Relaxed structures: Cd4ZnS4Te

In Cd4ZnS4Te, every Cd atom was replaced by Mg, Hg or Pb. Each began in the structure of Cd4ZnS4Te, and the atoms and the lattice relaxed within its symmetry.

Cd4ZnS4Te (Imm2), relaxed in GAM (VASP):
{"group": "Imm2", "cell": {"a": 4.271, "b": 4.272, "c": 30.293}, "sites": [["Cd", "2b", 0, 0.5, 0.0055], ["Cd", "2b", 0, 0.5, 0.1844], ["Cd", "2b", 0, 0.5, 0.4073], ["Cd", "2b", 0, 0.5, 0.8084], ["S", "2a", 0, 0, 0.1344], ["S", "2a", 0, 0, 0.3581], ["S", "2a", 0, 0, 0.5547], ["S", "2a", 0, 0, 0.9564], ["Te", "2a", 0, 0, 0.7464], ["Zn", "2b", 0, 0.5, 0.5944]]}

Cd4ZnS4Te (Imm2), relaxed in r2SCANh (our DFT code):
{"group": "Imm2", "cell": {"a": 4.178, "b": 4.179, "c": 29.503}, "sites": [["Cd", "2a", 0, 0, 0.0058], ["Cd", "2a", 0, 0, 0.1841], ["Cd", "2a", 0, 0, 0.4072], ["Cd", "2a", 0, 0, 0.8082], ["S", "2b", 0, 0.5, 0.1345], ["S", "2b", 0, 0.5, 0.3579], ["S", "2b", 0, 0.5, 0.555], ["S", "2b", 0, 0.5, 0.9565], ["Te", "2b", 0, 0.5, 0.7462], ["Zn", "2a", 0, 0, 0.5946]]}

Cd4ZnS4Te (Imm2), relaxed in LDA (CP2K):
{"group": "Imm2", "cell": {"a": 4.122, "b": 4.124, "c": 29.137}, "sites": [["Cd", "2a", 0, 0, 0.006], ["Cd", "2a", 0, 0, 0.1841], ["Cd", "2a", 0, 0, 0.4072], ["Cd", "2a", 0, 0, 0.808], ["S", "2b", 0, 0.5, 0.1342], ["S", "2b", 0, 0.5, 0.3576], ["S", "2b", 0, 0.5, 0.5556], ["S", "2b", 0, 0.5, 0.9566], ["Te", "2b", 0, 0.5, 0.746], ["Zn", "2a", 0, 0, 0.5948]]}

Mg4ZnS4Te (Imm2), relaxed in PBEsol (our DFT code):
{"group": "Imm2", "cell": {"a": 4.068, "b": 4.068, "c": 28.631}, "sites": [["Mg", "2b", 0, 0.5, 0.0034], ["Mg", "2b", 0, 0.5, 0.1847], ["Mg", "2b", 0, 0.5, 0.4075], ["Mg", "2b", 0, 0.5, 0.8107], ["S", "2a", 0, 0, 0.1363], ["S", "2a", 0, 0, 0.3594], ["S", "2a", 0, 0, 0.5512], ["S", "2a", 0, 0, 0.9555], ["Te", "2a", 0, 0, 0.7477], ["Zn", "2b", 0, 0.5, 0.5936]]}

Mg4ZnS4Te (Imm2), relaxed in GAM (VASP):
{"group": "Imm2", "cell": {"a": 4.118, "b": 4.119, "c": 29.008}, "sites": [["Mg", "2b", 0, 0.5, 0.1882], ["Mg", "2b", 0, 0.5, 0.5926], ["Mg", "2b", 0, 0.5, 0.8142], ["Mg", "2b", 0, 0.5, 0.9982], ["S", "2a", 0, 0, 0.1401], ["S", "2a", 0, 0, 0.3621], ["S", "2a", 0, 0, 0.5454], ["S", "2a", 0, 0, 0.9512], ["Te", "2a", 0, 0, 0.7512], ["Zn", "2b", 0, 0.5, 0.4068]]}

Mg4ZnS4Te (Imm2), relaxed in r2SCANh (our DFT code):
{"group": "Imm2", "cell": {"a": 4.081, "b": 4.081, "c": 28.647}, "sites": [["Mg", "2b", 0, 0.5, 0.003], ["Mg", "2b", 0, 0.5, 0.1851], ["Mg", "2b", 0, 0.5, 0.4074], ["Mg", "2b", 0, 0.5, 0.8108], ["S", "2a", 0, 0, 0.1369], ["S", "2a", 0, 0, 0.3594], ["S", "2a", 0, 0, 0.5506], ["S", "2a", 0, 0, 0.9552], ["Te", "2a", 0, 0, 0.7479], ["Zn", "2b", 0, 0.5, 0.5936]]}

Mg4ZnS4Te (Imm2), relaxed in HSE06 (our DFT code):
{"group": "Imm2", "cell": {"a": 4.088, "b": 4.088, "c": 28.737}, "sites": [["Mg", "2b", 0, 0.5, 0.0027], ["Mg", "2b", 0, 0.5, 0.1855], ["Mg", "2b", 0, 0.5, 0.4072], ["Mg", "2b", 0, 0.5, 0.8109], ["S", "2a", 0, 0, 0.1374], ["S", "2a", 0, 0, 0.3593], ["S", "2a", 0, 0, 0.5502], ["S", "2a", 0, 0, 0.955], ["Te", "2a", 0, 0, 0.7482], ["Zn", "2b", 0, 0.5, 0.5937]]}

Hg4ZnS4Te (Imm2), relaxed in PBEsol (our DFT code):
{"group": "Imm2", "cell": {"a": 4.158, "b": 4.165, "c": 29.597}, "sites": [["Hg", "2b", 0, 0.5, 0.1922], ["Hg", "2b", 0, 0.5, 0.5927], ["Hg", "2b", 0, 0.5, 0.8161], ["Hg", "2b", 0, 0.5, 0.9936], ["S", "2a", 0, 0, 0.1425], ["S", "2a", 0, 0, 0.3662], ["S", "2a", 0, 0, 0.5433], ["S", "2a", 0, 0, 0.944], ["Te", "2a", 0, 0, 0.7543], ["Zn", "2b", 0, 0.5, 0.4052]]}

Hg4ZnS4Te (Imm2), relaxed in GAM (VASP):
{"group": "Imm2", "cell": {"a": 4.302, "b": 4.304, "c": 30.796}, "sites": [["Hg", "2a", 0, 0, 0.1924], ["Hg", "2a", 0, 0, 0.5924], ["Hg", "2a", 0, 0, 0.8159], ["Hg", "2a", 0, 0, 0.9937], ["S", "2b", 0, 0.5, 0.1422], ["S", "2b", 0, 0.5, 0.3666], ["S", "2b", 0, 0.5, 0.5432], ["S", "2b", 0, 0.5, 0.944], ["Te", "2b", 0, 0.5, 0.7542], ["Zn", "2a", 0, 0, 0.4055]]}

Hg4ZnS4Te (Imm2), relaxed in r2SCANh (our DFT code):
{"group": "Imm2", "cell": {"a": 4.19, "b": 4.195, "c": 29.69}, "sites": [["Hg", "2a", 0, 0, 0.0064], ["Hg", "2a", 0, 0, 0.1842], ["Hg", "2a", 0, 0, 0.4072], ["Hg", "2a", 0, 0, 0.8073], ["S", "2b", 0, 0.5, 0.1338], ["S", "2b", 0, 0.5, 0.3576], ["S", "2b", 0, 0.5, 0.5561], ["S", "2b", 0, 0.5, 0.9568], ["Te", "2b", 0, 0.5, 0.7458], ["Zn", "2a", 0, 0, 0.5948]]}

Hg4ZnS4Te (Imm2), relaxed in HSE06 (our DFT code):
{"group": "Imm2", "cell": {"a": 4.201, "b": 4.206, "c": 29.779}, "sites": [["Hg", "2b", 0, 0.5, 0.0059], ["Hg", "2b", 0, 0.5, 0.1847], ["Hg", "2b", 0, 0.5, 0.4069], ["Hg", "2b", 0, 0.5, 0.8074], ["S", "2a", 0, 0, 0.1346], ["S", "2a", 0, 0, 0.3574], ["S", "2a", 0, 0, 0.5555], ["S", "2a", 0, 0, 0.9565], ["Te", "2a", 0, 0, 0.7461], ["Zn", "2b", 0, 0.5, 0.5949]]}

Pb4ZnS4Te (Imm2), unstable to distortion according to a learned potential, relaxed in PBEsol (our DFT code):
{"group": "Imm2", "cell": {"a": 4.32, "b": 4.333, "c": 34.659}, "sites": [["Pb", "2b", 0, 0.5, 0.195], ["Pb", "2b", 0, 0.5, 0.5914], ["Pb", "2b", 0, 0.5, 0.8219], ["Pb", "2b", 0, 0.5, 0.9872], ["S", "2a", 0, 0, 0.1436], ["S", "2a", 0, 0, 0.3737], ["S", "2a", 0, 0, 0.5394], ["S", "2a", 0, 0, 0.935], ["Te", "2a", 0, 0, 0.7584], ["Zn", "2b", 0, 0.5, 0.4043]]}

Pb4ZnS4Te (Imm2), unstable to distortion according to a learned potential, relaxed in GAM (VASP):
{"group": "Imm2", "cell": {"a": 4.535, "b": 4.556, "c": 34.684}, "sites": [["Pb", "2a", 0, 0, 0.1939], ["Pb", "2a", 0, 0, 0.5909], ["Pb", "2a", 0, 0, 0.8223], ["Pb", "2a", 0, 0, 0.9876], ["S", "2b", 0, 0.5, 0.1428], ["S", "2b", 0, 0.5, 0.3738], ["S", "2b", 0, 0.5, 0.5394], ["S", "2b", 0, 0.5, 0.936], ["Te", "2b", 0, 0.5, 0.7582], ["Zn", "2a", 0, 0, 0.405]]}

Pb4ZnS4Te (Imm2), unstable to distortion according to a learned potential, relaxed in r2SCANh (our DFT code):
{"group": "Imm2", "cell": {"a": 4.384, "b": 4.395, "c": 34.628}, "sites": [["Pb", "2a", 0, 0, 0.195], ["Pb", "2a", 0, 0, 0.5912], ["Pb", "2a", 0, 0, 0.8223], ["Pb", "2a", 0, 0, 0.9869], ["S", "2b", 0, 0.5, 0.1435], ["S", "2b", 0, 0.5, 0.374], ["S", "2b", 0, 0.5, 0.5391], ["S", "2b", 0, 0.5, 0.9349], ["Te", "2b", 0, 0.5, 0.7586], ["Zn", "2a", 0, 0, 0.4044]]}

Pb4ZnS4Te (Imm2), unstable to distortion according to a learned potential, relaxed in HSE06 (our DFT code):
{"group": "Imm2", "cell": {"a": 4.423, "b": 4.436, "c": 34.409}, "sites": [["Pb", "2b", 0, 0.5, 0.1948], ["Pb", "2b", 0, 0.5, 0.5912], ["Pb", "2b", 0, 0.5, 0.8221], ["Pb", "2b", 0, 0.5, 0.9873], ["S", "2a", 0, 0, 0.1434], ["S", "2a", 0, 0, 0.3736], ["S", "2a", 0, 0, 0.5394], ["S", "2a", 0, 0, 0.9354], ["Te", "2a", 0, 0, 0.7584], ["Zn", "2b", 0, 0.5, 0.4045]]}

Pb4ZnS4Te (Imm2), unstable to distortion according to a learned potential, relaxed in LDA (CP2K):
{"group": "Imm2", "cell": {"a": 4.183, "b": 4.184, "c": 35.02}, "sites": [["Pb", "2a", 0, 0, 0.1949], ["Pb", "2a", 0, 0, 0.5921], ["Pb", "2a", 0, 0, 0.8208], ["Pb", "2a", 0, 0, 0.9881], ["S", "2b", 0, 0.5, 0.144], ["S", "2b", 0, 0.5, 0.3724], ["S", "2b", 0, 0.5, 0.5402], ["S", "2b", 0, 0.5, 0.9357], ["Te", "2b", 0, 0.5, 0.7577], ["Zn", "2a", 0, 0, 0.404]]}

Hg4ZnS4Te (Imm2), held on the lattice of Cd4ZnS4Te, relaxed in r2SCAN (our DFT code):
{"group": "Imm2", "cell": {"a": 4.183, "b": 4.184, "c": 29.534}, "sites": [["Hg", "2b", 0, 0.5, 0.0066], ["Hg", "2b", 0, 0.5, 0.1836], ["Hg", "2b", 0, 0.5, 0.4075], ["Hg", "2b", 0, 0.5, 0.8076], ["S", "2a", 0, 0, 0.1333], ["S", "2a", 0, 0, 0.3576], ["S", "2a", 0, 0, 0.5564], ["S", "2a", 0, 0, 0.957], ["Te", "2a", 0, 0, 0.7456], ["Zn", "2b", 0, 0.5, 0.5947]]}

Hg4ZnS4Te (Imm2), held on the lattice of Cd4ZnS4Te, relaxed in PBEsol (our DFT code):
{"group": "Imm2", "cell": {"a": 4.144, "b": 4.144, "c": 29.307}, "sites": [["Hg", "2b", 0, 0.5, 0.0065], ["Hg", "2b", 0, 0.5, 0.1836], ["Hg", "2b", 0, 0.5, 0.4074], ["Hg", "2b", 0, 0.5, 0.8078], ["S", "2a", 0, 0, 0.1336], ["S", "2a", 0, 0, 0.3576], ["S", "2a", 0, 0, 0.5562], ["S", "2a", 0, 0, 0.9569], ["Te", "2a", 0, 0, 0.7457], ["Zn", "2b", 0, 0.5, 0.5948]]}

Hg4ZnS4Te (Imm2), held on the lattice of Cd4ZnS4Te, relaxed in GAM (VASP):
{"group": "Imm2", "cell": {"a": 4.271, "b": 4.272, "c": 30.292}, "sites": [["Hg", "2b", 0, 0.5, 0.0064], ["Hg", "2b", 0, 0.5, 0.1839], ["Hg", "2b", 0, 0.5, 0.4076], ["Hg", "2b", 0, 0.5, 0.8077], ["S", "2a", 0, 0, 0.1332], ["S", "2a", 0, 0, 0.3579], ["S", "2a", 0, 0, 0.5562], ["S", "2a", 0, 0, 0.957], ["Te", "2a", 0, 0, 0.7458], ["Zn", "2b", 0, 0.5, 0.5944]]}

Hg4ZnS4Te (Imm2), held on the lattice of Cd4ZnS4Te, relaxed in r2SCANh (our DFT code):
{"group": "Imm2", "cell": {"a": 4.178, "b": 4.179, "c": 29.503}, "sites": [["Hg", "2b", 0, 0.5, 0.0065], ["Hg", "2b", 0, 0.5, 0.184], ["Hg", "2b", 0, 0.5, 0.4072], ["Hg", "2b", 0, 0.5, 0.8074], ["S", "2a", 0, 0, 0.1337], ["S", "2a", 0, 0, 0.3576], ["S", "2a", 0, 0, 0.5561], ["S", "2a", 0, 0, 0.9568], ["Te", "2a", 0, 0, 0.7458], ["Zn", "2b", 0, 0.5, 0.5948]]}

Hg4ZnS4Te (Imm2), held on the lattice of Cd4ZnS4Te, relaxed in HSE06 (our DFT code):
{"group": "Imm2", "cell": {"a": 4.189, "b": 4.19, "c": 29.643}, "sites": [["Hg", "2b", 0, 0.5, 0.006], ["Hg", "2b", 0, 0.5, 0.1846], ["Hg", "2b", 0, 0.5, 0.407], ["Hg", "2b", 0, 0.5, 0.8074], ["S", "2a", 0, 0, 0.1345], ["S", "2a", 0, 0, 0.3574], ["S", "2a", 0, 0, 0.5555], ["S", "2a", 0, 0, 0.9565], ["Te", "2a", 0, 0, 0.7461], ["Zn", "2b", 0, 0.5, 0.5949]]}
